Relaxed structures: Na2BiSbO4

In Na2BiSbO4, one O atom in 16 (3-fold site) was replaced by N, F or Cl. All runs used one cell of 32 atoms, in which the atoms and the lattice relaxed.

N substituting for O (3-fold site) in Na2BiSbO4 (C2), 1 in 16, spin-polarized, relaxed in r2SCAN:
32
Lattice="-7.4765 -0.0052 0.2763 -0.6577 0.0563 -8.9596 -3.4126 -7.4021 4.6625" pbc="T T T"
Bi -2.437 -0.763 -6.69
O -4.47 -3.194 -6.586
Na -6.173 -0.941 -6.517
O -7.616 -3.114 -6.389
Sb -4.07 -6.499 -4.269
Na -4.014 -2.857 -4.312
O -2.59 -0.517 -4.306
O -5.668 -0.424 -4.293
Na -7.823 -6.407 -4.203
O -9.256 -4.126 -4.183
O -6.26 -4.05 -4.215
Sb -7.793 -2.818 -4.233
O -4.17 -6.862 -2.117
Na -1.985 -1.022 -2.143
Na -5.784 -4.61 -2.01
O -7.936 -3.104 -1.972
O -3.584 -3.132 -2.004
Bi -5.817 -0.875 -2.026
Bi -9.461 -4.56 -1.898
N -7.39 -6.654 -1.791
O -1.582 -0.321 0.021
O -2.171 -4.165 0.127
Na -3.755 -6.545 0.168
O -5.214 -4.168 0.198
Sb -3.697 -2.909 0.16
O -6.002 -0.462 0.238
Sb -7.503 -6.675 0.294
Na -7.444 -2.868 0.316
O -3.321 -6.888 2.471
O -7.698 -6.786 2.463
Bi -5.405 -4.606 2.482
Na -9.188 -4.692 2.606

N substituting for O (3-fold site) in Na2BiSbO4 (C2), 1 in 16, spin-polarized, relaxed in PBEsol:
32
Lattice="-7.3567 -0.0311 0.2903 -0.6343 0.0611 -9.073 -3.3898 -7.2874 4.7335" pbc="T T T"
Bi -2.396 -0.755 -6.765
O -4.385 -3.115 -6.668
Na -6.052 -0.951 -6.587
O -7.545 -3.058 -6.446
Na -3.97 -2.8 -4.365
O -2.489 -0.511 -4.387
Sb -4.015 -6.387 -4.311
O -6.151 -4.05 -4.274
Sb -7.675 -2.782 -4.269
O -5.573 -0.482 -4.319
Na -7.712 -6.316 -4.237
O -9.149 -4.1 -4.21
Na -1.981 -0.982 -2.167
O -4.104 -6.723 -2.139
Na -5.699 -4.54 -2.02
O -7.791 -3.054 -2.004
O -3.58 -3.041 -2.003
Bi -5.717 -0.905 -2.041
Bi -9.322 -4.53 -1.921
N -7.344 -6.531 -1.769
O -1.563 -0.367 0.039
O -2.124 -4.157 0.112
Na -3.713 -6.42 0.178
O -5.169 -4.132 0.222
Sb -3.642 -2.863 0.17
O -5.869 -0.512 0.243
Sb -7.408 -6.563 0.319
Na -7.343 -2.814 0.327
O -7.55 -6.71 2.513
O -3.314 -6.739 2.532
Bi -5.341 -4.562 2.514
Na -9.049 -4.634 2.655

F substituting for O (3-fold site) in Na2BiSbO4 (C2), 1 in 16, relaxed in r2SCAN:
32
Lattice="-7.5367 -0.0914 0.3723 -0.5457 -0.043 -8.9951 -3.5882 -7.2668 4.6553" pbc="T T T"
Bi -2.067 -1.091 -6.681
O -4.579 -3.139 -6.616
Na -6.126 -1.097 -6.45
O -7.744 -3.025 -6.433
Sb -4.117 -6.493 -4.363
O -2.567 -0.467 -4.366
Na -4.117 -2.773 -4.334
Na -7.985 -6.352 -4.231
O -6.398 -4.103 -4.184
O -5.514 -0.549 -4.238
O -9.371 -4.186 -4.103
Sb -7.903 -2.87 -3.977
F -7.211 -6.695 -2.212
O -4.23 -6.855 -2.074
O -3.653 -3.168 -2.06
Na -2.039 -1.053 -2.112
Na -5.808 -4.726 -2.003
O -8.084 -3.269 -1.915
Bi -5.81 -1.012 -1.91
Bi -9.677 -4.712 -1.807
O -2.376 -4.191 0.135
O -1.251 -0.694 0.059
Na -3.882 -6.424 0.206
O -5.359 -4.063 0.185
Sb -3.816 -2.842 0.166
Na -7.633 -2.985 0.291
O -5.863 -0.324 0.331
Sb -7.643 -6.505 0.547
Bi -5.655 -4.443 2.506
O -7.806 -6.814 2.559
Na -9.498 -4.675 2.748
O -10.948 -6.823 2.854

F substituting for O (3-fold site) in Na2BiSbO4 (C2), 1 in 16, relaxed in PBEsol:
32
Lattice="-7.4067 -0.0888 0.383 -0.528 -0.0454 -9.0878 -3.5292 -7.1774 4.7044" pbc="T T T"
O -4.454 -3.078 -6.685
Bi -2.037 -1.092 -6.741
O -7.645 -2.992 -6.466
Na -5.967 -1.062 -6.52
Sb -4.045 -6.395 -4.404
Na -4.023 -2.751 -4.372
O -2.497 -0.494 -4.432
Na -7.767 -6.359 -4.274
O -5.459 -0.54 -4.273
O -6.248 -4.102 -4.235
O -9.234 -4.148 -4.111
Sb -7.745 -2.834 -4.032
F -7.224 -6.657 -2.156
O -4.151 -6.728 -2.118
O -3.613 -3.106 -2.06
Na -1.989 -1.018 -2.149
Na -5.709 -4.648 -2.004
O -7.889 -3.205 -1.936
Bi -5.719 -1.011 -1.948
Bi -9.493 -4.655 -1.815
O -2.28 -4.139 0.129
O -1.347 -0.624 0.075
Na -3.805 -6.335 0.195
O -5.274 -4.045 0.213
Sb -3.739 -2.79 0.171
Na -7.484 -2.904 0.307
O -5.782 -0.406 0.319
Sb -7.51 -6.408 0.538
O -3.409 -6.645 2.507
Bi -5.536 -4.412 2.533
O -7.653 -6.701 2.573
Na -9.285 -4.614 2.782

Cl substituting for O (3-fold site) in Na2BiSbO4 (C2), 1 in 16, relaxed in r2SCAN:
32
Lattice="-7.6984 -0.054 0.3749 -0.5618 0.0021 -9.1131 -3.6227 -7.455 4.7503" pbc="T T T"
Bi -1.76 -1.407 -6.892
O -7.719 -2.867 -6.775
O -4.65 -3.205 -6.682
Na -6.114 -1.006 -6.571
Na -8.378 -6.04 -4.422
Na -4.049 -2.599 -4.397
Sb -4.191 -6.702 -4.307
O -6.688 -4.09 -4.268
O -9.644 -4.063 -4.175
O -5.571 -0.569 -4.192
O -2.607 -0.526 -4.187
Sb -8.13 -2.814 -3.884
Cl -7.443 -6.873 -2.234
O -4.138 -7.179 -2.115
Na -5.819 -4.634 -2.119
O -3.795 -3.232 -2.055
Na -2.15 -1.064 -1.966
O -8.347 -3.3 -1.931
Bi -5.97 -0.909 -1.859
Bi -9.976 -4.729 -1.794
O -2.409 -4.225 0.114
O -1.001 -0.968 0.052
O -5.39 -4.242 0.193
Na -7.716 -3.24 0.187
Sb -3.918 -2.938 0.178
Na -4.126 -6.694 0.256
O -5.936 -0.106 0.301
Sb -7.703 -6.743 0.713
O -3.442 -6.855 2.574
Bi -5.771 -4.438 2.571
O -7.941 -6.994 2.715
Na -9.938 -4.805 2.788

Cl substituting for O (3-fold site) in Na2BiSbO4 (C2), 1 in 16, relaxed in PBEsol:
32
Lattice="-7.551 -0.0242 0.3518 -0.5807 0.0231 -9.1588 -3.5094 -7.4005 4.7768" pbc="T T T"
Bi -1.845 -1.289 -6.837
O -4.554 -3.1 -6.741
O -7.726 -2.909 -6.69
Na -6.05 -1.001 -6.612
Na -8.155 -6.014 -4.483
Na -4.054 -2.63 -4.414
Sb -4.093 -6.627 -4.326
O -6.469 -4.056 -4.316
O -2.529 -0.526 -4.344
O -9.464 -4.042 -4.203
O -5.525 -0.525 -4.23
Sb -7.936 -2.773 -3.985
Cl -7.352 -6.745 -2.216
O -4.024 -7.062 -2.104
Na -5.744 -4.53 -2.088
O -3.734 -3.155 -2.072
O -8.116 -3.218 -1.982
Na -2.053 -1.017 -2.046
Bi -9.772 -4.647 -1.865
Bi -5.843 -0.924 -1.887
O -2.365 -4.234 0.099
O -1.077 -0.927 0.099
Na -3.835 -6.617 0.244
O -5.352 -4.107 0.208
Na -7.625 -3.128 0.223
Sb -3.81 -2.859 0.169
O -5.806 -0.167 0.281
Sb -7.51 -6.663 0.68
Bi -5.628 -4.423 2.538
O -3.35 -6.816 2.608
O -7.662 -6.977 2.693
Na -9.648 -4.694 2.763
